Relaxed structures: AlSe

One point defect at a time was put into AlSe: Al vacancy; Se interstitial. The perfect cell has 36 atoms. Its lattice was held, and the atoms relaxed.

A neutral Al vacancy in AlSe (C2/m), 36-atom cell, relaxed in r2SCAN+D3(BJ) (VASP):
35
Lattice="8.5959 0 5.4778 6.5965 5.6272 -5.5443 -6.5965 5.6272 5.5443" pbc="T T T"
Se 9.013 5.627 -3.881
Se 11.99 5.627 -1.76
Se 2.701 5.627 -1.72
Se 2.351 1.837 -1.579
Se 2.351 9.417 -1.579
Se 6.486 3.956 -0.938
Se 6.486 7.299 -0.938
Al 1.515 3.858 -0.459
Al 1.515 7.396 -0.459
Al 13.811 5.627 -0.103
Al 4.531 5.627 -0.04
Al 8.61 3.862 0.389
Al 8.61 7.393 0.389
Al 3.707 1.741 0.506
Al 3.707 9.513 0.506
Se 3.13 3.916 1.406
Se 3.13 7.339 1.406
Se 8.429 5.627 1.952
Se 5.665 3.748 3.787
Se 5.665 7.506 3.787
Se 0.563 5.627 4.097
Al 4.61 1.931 5.102
Al -5.421 5.627 5.055
Al 4.841 5.627 5.11
Al 4.61 9.323 5.102
Al 7.48 3.772 5.496
Al 7.48 7.483 5.496
Al -0.386 3.877 5.555
Al -0.386 7.377 5.555
Al 2.332 5.627 5.812
Se 6.486 1.905 6.775
Se 6.601 5.627 6.838
Se 6.486 9.349 6.775
Se 1.46 3.803 7.192
Se 1.46 7.451 7.192

A neutral Al vacancy in AlSe (C2/m), 36-atom cell, relaxed in rev-vdW-DF2 (VASP):
35
Lattice="8.7784 0 5.225 6.7344 5.6679 -5.285 -6.7344 5.6679 5.285" pbc="T T T"
Se 9.223 5.668 -3.595
Se 12.269 5.668 -1.764
Se 2.721 5.668 -1.703
Se 2.39 1.847 -1.572
Se 2.39 9.489 -1.572
Se 6.644 3.986 -0.952
Se 6.644 7.35 -0.952
Al 1.516 3.875 -0.436
Al 1.516 7.461 -0.436
Al 14.122 5.668 -0.096
Al 4.605 5.668 -0.02
Al 8.807 3.877 0.358
Al 8.807 7.458 0.358
Al 3.807 1.748 0.507
Al 3.807 9.588 0.507
Se 3.178 3.937 1.43
Se 3.178 7.398 1.43
Se 8.579 5.668 1.947
Se 5.813 3.777 3.522
Se 5.813 7.558 3.522
Se 0.579 5.668 3.824
Al 4.709 1.948 4.845
Al -5.548 5.668 4.825
Al 4.709 9.387 4.845
Al 4.942 5.668 4.852
Al 7.647 3.796 5.246
Al 7.647 7.539 5.246
Al -0.403 3.905 5.295
Al -0.403 7.431 5.295
Al 2.399 5.668 5.522
Se 6.612 1.921 6.528
Se 6.612 9.415 6.528
Se 6.73 5.668 6.59
Se 1.493 3.836 6.925
Se 1.493 7.5 6.925

A neutral Se interstitial in AlSe (C2/m), 36-atom cell, relaxed in r2SCAN+D3(BJ) (VASP):
37
Lattice="8.5959 0 5.4778 6.5965 5.6272 -5.5443 -6.5965 5.6272 5.5443" pbc="T T T"
Se 8.98 5.629 -3.987
Se 2.602 5.6 -1.58
Se 2.658 9.284 -1.627
Se 6.963 3.821 -1.208
Se 9.66 6.945 -1.14
Se 6.277 7.511 -0.947
Al 1.411 3.7 -0.633
Al 1.366 7.471 -0.608
Al 14.195 5.51 -0.28
Al 8.954 3.927 0.252
Al 6.056 5.452 0.379
Al 8.226 7.482 0.49
Al 3.722 1.852 0.656
Al 3.573 5.52 0.719
Al 3.621 9.394 0.679
Se 2.37 3.644 1.656
Se 2.452 7.48 1.653
Se 8.03 5.56 1.883
Se 5.708 3.781 3.59
Se 5.529 7.485 3.674
Se -3.93 7.49 3.909
Se 0.343 5.611 4.335
Al 5.244 1.771 4.774
Al -5.124 5.577 4.83
Al 4.797 5.565 5.019
Al 4.829 9.453 5
Al 7.511 3.775 5.265
Al 7.416 7.48 5.279
Al -0.307 7.536 5.735
Al 2.326 5.613 5.786
Al -0.492 3.941 5.925
Se 6.771 1.817 6.601
Se 6.647 5.591 6.66
Se 6.672 9.364 6.666
Se 1.706 7.545 7.171
Se 1.588 3.815 7.317
Se -0.678 5.475 9.051

A neutral Se interstitial in AlSe (C2/m), 36-atom cell, relaxed in rev-vdW-DF2 (VASP):
37
Lattice="8.7784 0 5.225 6.7344 5.6679 -5.285 -6.7344 5.6679 5.285" pbc="T T T"
Se 9.187 5.673 -3.807
Se 2.619 5.634 -1.653
Se 7.18 3.878 -1.202
Se 6.481 7.584 -0.956
Se 9.894 6.808 -0.927
Al 1.41 3.717 -0.681
Al 1.377 7.525 -0.652
Al 14.527 5.55 -0.332
Al 9.171 4.005 0.315
Al 6.161 5.499 0.366
Al 3.818 1.871 0.569
Al 3.65 5.551 0.647
Al 8.366 7.537 0.575
Al 3.715 9.458 0.599
Se 2.434 3.656 1.612
Se 2.528 7.536 1.607
Se 8.105 5.589 1.967
Se 5.7 3.775 3.411
Se 5.627 7.545 3.449
Se -4.029 3.663 3.572
Se -4.04 7.551 3.561
Se 0.401 5.663 4.089
Al -5.24 5.609 4.49
Al 5.337 1.764 4.662
Al 4.934 9.511 4.838
Al 7.674 3.801 4.949
Al 4.889 5.632 4.861
Al 7.602 7.538 4.993
Al -0.32 7.617 5.463
Al 2.382 5.701 5.585
Al -0.509 3.992 5.684
Se 7.021 1.823 6.361
Se 6.845 5.63 6.403
Se 6.881 9.442 6.413
Se 1.666 7.627 6.972
Se 1.602 3.863 7.106
Se -0.757 5.536 8.572
